Monoclinic Zr2Au4Ga3 from first principles

This crystal was derived from Zr2Au4Zn3 (C2/m) by replacing Zn by Ga.

How was it computed?
We optimised the atoms and lattice with plane-wave r2SCAN in our DFT code, keeping the symmetry. For comparison we relaxed it with the hybrid HSE06 (our DFT code), PBEsol (our DFT code) and the machine-learned potential PET-MAD-S 1.6.

Computing times, on virtual CPUs of a shared AMD EPYC server
Method | k-points | One run
r2SCAN (our DFT code) | 8×8×4 | 1.9 min on 1 CPU
r2SCAN (VASP) | 8×8×4 | not given
PBEsol (our DFT code) | 8×8×4 | 67 s on 1 CPU
r2SCAN+SOC (our DFT code) | 8×8×4 | 2.3 min on 2 CPUs
HSE06 (our DFT code) | 8×8×4 | 99 s on 8 CPUs
PET-MAD-S 1.6 | n/a | under 1 s on 1 CPU
One run is the wall time to compute the 9-atom cell from scratch, at fixed geometry with those k-points, plus any analysis of its bands, orbitals and charges, which differs between methods.

An atom moved by 0.8 Å as the cell relaxed, so its bonds may not be those that it was built with. The cell's proportions changed by 35% as it relaxed. To within 0.02 Å, the relaxed crystal has the higher symmetry R-3m. In a test of crystals so near a higher symmetry, about one in twenty had stopped over 1 meV per atom short of its minimum. HSE06 tends to make a metal's bands too wide and its moments too large, so a GGA is often nearer to measurement. The density of states is a broadened average over interpolated bands, and can be 20% or more from the value at the Fermi level itself.

What does the calculation predict?
Property | Method and value
Formation energy (eV/atom) | r2SCAN gives −0.436, HSE06 gives −0.432, PBEsol gives −0.447, PET-MAD-S 1.6 gives −0.430
Volume per atom (Å³) | r2SCAN gives 18.26, HSE06 gives 18.22, PBEsol gives 17.82, PET-MAD-S 1.6 gives 18.41
Density of states at E_F (states/eV per atom) | r2SCAN gives 0.40, HSE06 gives 0.29, PBEsol gives 0.38

It has no band gap in r2SCAN. It has none in HSE06 either.

What is known of its stability?
At 0 K, PET-MAD-S 1.6 finds almost no stiffness against one strain.

Where are the atoms?
Monoclinic, C2/m (No. 12), with a = 7.512 Å, b = 4.338 Å, c = 10.394 Å, β = 104.0°
Ga 2a (0, 0, 0), 4i (0.454, 0, 0.3611)
Zr 4i (0.740, 0, 0.2200)
Au 4i (0.140, 0, 0.4204), 4i (0.363, 0, 0.0881)